Relaxed structures: TiCrSe2

Films of TiCrSe2 with (10-10) faces were cut to different thicknesses. Each has the bulk's composition, and bare surfaces. The in-plane lattice was held at the bulk's, and all atoms relaxed.

The (10-10) surface of TiCrSe2 (P-3m1), 6.4 Å film, spin-polarized, relaxed in PBE (Quantum ESPRESSO):
8
Lattice="3.6709 0 0 0 6.1994 0 0 0 18.2998" pbc="T T F"
Se 0 1.617 6.509
Cr 1.835 0.099 7.546
Ti 1.835 2.936 7.886
Se 0 4.727 8.366
Se 1.835 1.472 9.933
Ti 0 3.263 10.413
Cr 0 6.1 10.754
Se 1.835 4.583 11.791

The (10-10) surface of TiCrSe2 (P-3m1), 9.5 Å film, spin-polarized, relaxed in PBE (Quantum ESPRESSO):
12
Lattice="3.6709 0 0 0 6.1994 0 0 0 21.4797" pbc="T T F"
Se 0 1.66 6.515
Cr 1.835 0.088 7.538
Ti 1.835 2.984 7.873
Se 0 4.72 8.518
Se 1.835 1.497 9.81
Cr 0 0 10.74
Ti 0 3.1 10.74
Se 1.835 4.703 11.67
Se 0 1.48 12.962
Ti 1.835 3.215 13.607
Cr 1.835 6.112 13.942
Se 0 4.539 14.965

The (10-10) surface of TiCrSe2 (P-3m1), 12.7 Å film, spin-polarized, relaxed in PBE (Quantum ESPRESSO):
16
Lattice="3.6709 0 0 0 6.1994 0 0 0 24.6596" pbc="T T F"
Se 0 1.563 6.461
Cr 1.835 0.011 7.484
Ti 1.835 2.898 7.836
Se 0 4.661 8.426
Se 1.835 1.358 9.773
Ti 0 3.055 10.469
Cr 0 6.078 10.839
Se 1.835 4.497 11.792
Se 0 1.702 12.867
Cr 1.835 0.121 13.821
Ti 1.835 3.145 14.191
Se 0 4.841 14.886
Se 1.835 1.538 16.233
Ti 0 3.301 16.824
Cr 0 6.188 17.175
Se 1.835 4.636 18.198
